Relaxed structures: Li2Mn3GaO8

Hydrostatic pressure was applied to Li2Mn3GaO8. The atoms and the lattice relaxed at each pressure.

Li2Mn3GaO8 (R-3m), at 4 GPa, spin-polarized, relaxed in r2SCAN (VASP):
{"group": "R-3m", "cell": {"a": 5.655, "c": 14.218}, "sites": [["Ga", "3b", 0, 0, 0.5], ["Li", "6c", 0, 0, 0.1232], ["Mn", "9e", 0, 0.5, 0], ["O", "6c", 0, 0, 0.2622], ["O", "18h", 0.028, 0.514, 0.2568]]}

Li2Mn3GaO8 (R-3m), at 4 GPa, spin-polarized, relaxed in PBEsol (VASP):
{"group": "R-3m", "cell": {"a": 5.636, "c": 14.245}, "sites": [["Ga", "3b", 0, 0, 0.5], ["Li", "6c", 0, 0, 0.124], ["Mn", "9e", 0, 0.5, 0], ["O", "6c", 0, 0, 0.2625], ["O", "18h", 0.0277, 0.5138, 0.2571]]}

Li2Mn3GaO8 (R-3m), at 8 GPa, spin-polarized, relaxed in r2SCAN (VASP):
{"group": "R-3m", "cell": {"a": 5.61, "c": 14.119}, "sites": [["Ga", "3b", 0, 0, 0.5], ["Li", "6c", 0, 0, 0.1249], ["Mn", "9e", 0, 0.5, 0], ["O", "6c", 0, 0, 0.2616], ["O", "18h", 0.026, 0.513, 0.2565]]}

Li2Mn3GaO8 (R-3m), at 8 GPa, spin-polarized, relaxed in PBEsol (VASP):
{"group": "R-3m", "cell": {"a": 5.592, "c": 14.136}, "sites": [["Ga", "3b", 0, 0, 0.5], ["Li", "6c", 0, 0, 0.1246], ["Mn", "9e", 0, 0.5, 0], ["O", "6c", 0, 0, 0.2616], ["O", "18h", 0.0257, 0.5128, 0.2568]]}

Li2Mn3GaO8 (R-3m), at 12 GPa, spin-polarized, relaxed in r2SCAN (VASP):
{"group": "R-3m", "cell": {"a": 5.573, "c": 14.024}, "sites": [["Ga", "3b", 0, 0, 0.5], ["Li", "6c", 0, 0, 0.1252], ["Mn", "9e", 0, 0.5, 0], ["O", "6c", 0, 0, 0.2609], ["O", "18h", 0.0243, 0.5122, 0.2562]]}

Li2Mn3GaO8 (R-3m), at 12 GPa, spin-polarized, relaxed in PBEsol (VASP):
{"group": "R-3m", "cell": {"a": 5.552, "c": 14.039}, "sites": [["Ga", "3b", 0, 0, 0.5], ["Li", "6c", 0, 0, 0.1251], ["Mn", "9e", 0, 0.5, 0], ["O", "6c", 0, 0, 0.2609], ["O", "18h", 0.0238, 0.5119, 0.2565]]}

Li2Mn3GaO8 (R-3m), at 16 GPa, spin-polarized, relaxed in r2SCAN (VASP):
{"group": "R-3m", "cell": {"a": 5.538, "c": 13.943}, "sites": [["Ga", "3b", 0, 0, 0.5], ["Li", "6c", 0, 0, 0.1257], ["Mn", "9e", 0, 0.5, 0], ["O", "6c", 0, 0, 0.2604], ["O", "18h", 0.0228, 0.5114, 0.256]]}

Li2Mn3GaO8 (R-3m), at 16 GPa, spin-polarized, relaxed in PBEsol (VASP):
{"group": "R-3m", "cell": {"a": 5.515, "c": 13.952}, "sites": [["Ga", "3b", 0, 0, 0.5], ["Li", "6c", 0, 0, 0.1255], ["Mn", "9e", 0, 0.5, 0], ["O", "6c", 0, 0, 0.2602], ["O", "18h", 0.0221, 0.511, 0.2562]]}
